Relaxed structures: SrAl2

In SrAl2, every Al atom was replaced by Zn or In. Each began in the structure of SrAl2, and the atoms and the lattice relaxed within its symmetry.

SrAl2 (Imma), relaxed in r2SCAN (our DFT code):
{"group": "Imma", "cell": {"a": 4.805, "b": 7.929, "c": 7.905}, "sites": [["Al", "8h", 0, 0.0695, 0.6605], ["Sr", "4e", 0, 0.25, 0.0507]]}

SrAl2 (Imma), relaxed in PBEsol (our DFT code):
{"group": "Imma", "cell": {"a": 4.767, "b": 7.829, "c": 7.834}, "sites": [["Al", "8h", 0, 0.068, 0.661], ["Sr", "4e", 0, 0.25, 0.0506]]}

SrAl2 (Imma), relaxed in TM (VASP):
{"group": "Imma", "cell": {"a": 4.758, "b": 7.826, "c": 7.817}, "sites": [["Al", "8h", 0, 0.0688, 0.661], ["Sr", "4e", 0, 0.25, 0.0523]]}

SrAl2 (Imma), relaxed in r2SCAN+D3(BJ) (our DFT code):
{"group": "Imma", "cell": {"a": 4.778, "b": 7.883, "c": 7.848}, "sites": [["Al", "8h", 0, 0.0695, 0.6605], ["Sr", "4e", 0, 0.25, 0.0518]]}

SrAl2 (Imma), relaxed in HSE06 (our DFT code):
{"group": "Imma", "cell": {"a": 4.797, "b": 7.916, "c": 7.909}, "sites": [["Al", "8h", 0, 0.0693, 0.6604], ["Sr", "4e", 0, 0.25, 0.0502]]}

SrAl2 (Imma), relaxed in LDA (SIESTA):
{"group": "Imma", "cell": {"a": 4.719, "b": 7.743, "c": 7.759}, "sites": [["Al", "8h", 0, 0.0667, 0.661], ["Sr", "4e", 0, 0.25, 0.0501]]}

SrZn2 (Cmmm), relaxed in r2SCAN (our DFT code) (doubtful: the cell's symmetry or starting geometry may have kept it from a lower structure):
{"group": "Cmmm", "cell": {"a": 4.493, "b": 7.82, "c": 4.27}, "sites": [["Sr", "2d", 0, 0, 0.5], ["Zn", "4i", 0, 0.3336, 0]]}

SrZn2 (Cmmm), relaxed in r2SCAN+D3(BJ) (our DFT code) (doubtful: the cell's symmetry or starting geometry may have kept it from a lower structure):
{"group": "Cmmm", "cell": {"a": 4.472, "b": 7.783, "c": 4.201}, "sites": [["Sr", "2d", 0, 0, 0.5], ["Zn", "4i", 0, 0.3335, 0]]}

SrZn2 (Cmmm), relaxed in HSE06 (our DFT code) (doubtful: the cell's symmetry or starting geometry may have kept it from a lower structure):
{"group": "Cmmm", "cell": {"a": 4.58, "b": 8.055, "c": 4.239}, "sites": [["Sr", "2d", 0, 0, 0.5], ["Zn", "4i", 0, 0.3336, 0]]}

SrZn2 (Cmmm), relaxed in LDA (SIESTA) (doubtful: the cell's symmetry or starting geometry may have kept it from a lower structure):
{"group": "Cmmm", "cell": {"a": 4.449, "b": 7.738, "c": 3.981}, "sites": [["Sr", "2d", 0, 0, 0.5], ["Zn", "4i", 0, 0.3334, 0]]}

SrIn2 (Imma), relaxed in r2SCAN (our DFT code):
{"group": "Imma", "cell": {"a": 5.084, "b": 8.174, "c": 8.633}, "sites": [["In", "8h", 0, 0.0601, 0.6612], ["Sr", "4e", 0, 0.25, 0.0429]]}

SrIn2 (Imma), relaxed in PBEsol (our DFT code):
{"group": "Imma", "cell": {"a": 5.032, "b": 8.03, "c": 8.567}, "sites": [["In", "8h", 0, 0.0579, 0.6617], ["Sr", "4e", 0, 0.25, 0.0426]]}

SrIn2 (Imma), relaxed in TM (VASP):
{"group": "Imma", "cell": {"a": 5.037, "b": 8.025, "c": 8.573}, "sites": [["In", "8h", 0, 0.0578, 0.662], ["Sr", "4e", 0, 0.25, 0.0431]]}

SrIn2 (Imma), relaxed in r2SCAN+D3(BJ) (our DFT code):
{"group": "Imma", "cell": {"a": 5.05, "b": 8.104, "c": 8.58}, "sites": [["In", "8h", 0, 0.0596, 0.6612], ["Sr", "4e", 0, 0.25, 0.0433]]}

SrIn2 (Imma), relaxed in HSE06 (our DFT code):
{"group": "Imma", "cell": {"a": 5.101, "b": 8.202, "c": 8.619}, "sites": [["In", "8h", 0, 0.0609, 0.6612], ["Sr", "4e", 0, 0.25, 0.043]]}

SrIn2 (Imma), relaxed in LDA (SIESTA):
{"group": "Imma", "cell": {"a": 4.976, "b": 7.91, "c": 8.461}, "sites": [["In", "8h", 0, 0.0575, 0.6617], ["Sr", "4e", 0, 0.25, 0.0424]]}

SrZn2 (Imma), held on the lattice of SrAl2, relaxed in r2SCAN (our DFT code):
{"group": "Imma", "cell": {"a": 4.805, "b": 7.929, "c": 7.906}, "sites": [["Sr", "4e", 0, 0.25, 0.0459], ["Zn", "8h", 0, 0.064, 0.6662]]}

SrZn2 (Imma), held on the lattice of SrAl2, relaxed in PBEsol (our DFT code):
{"group": "Imma", "cell": {"a": 4.767, "b": 7.829, "c": 7.834}, "sites": [["Sr", "4e", 0, 0.25, 0.0487], ["Zn", "8h", 0, 0.0672, 0.6655]]}

SrZn2 (Imma), held on the lattice of SrAl2, relaxed in r2SCAN+D3(BJ) (our DFT code):
{"group": "Imma", "cell": {"a": 4.778, "b": 7.883, "c": 7.848}, "sites": [["Sr", "4e", 0, 0.25, 0.0478], ["Zn", "8h", 0, 0.0652, 0.6657]]}

SrZn2 (Imma), held on the lattice of SrAl2, relaxed in HSE06 (our DFT code):
{"group": "Imma", "cell": {"a": 4.797, "b": 7.916, "c": 7.909}, "sites": [["Sr", "4e", 0, 0.25, 0.0499], ["Zn", "8h", 0, 0.0663, 0.6654]]}

SrZn2 (Imma), held on the lattice of SrAl2, relaxed in LDA (SIESTA):
{"group": "Imma", "cell": {"a": 4.719, "b": 7.742, "c": 7.76}, "sites": [["Sr", "4e", 0, 0.25, 0.0499], ["Zn", "8h", 0, 0.0686, 0.6655]]}
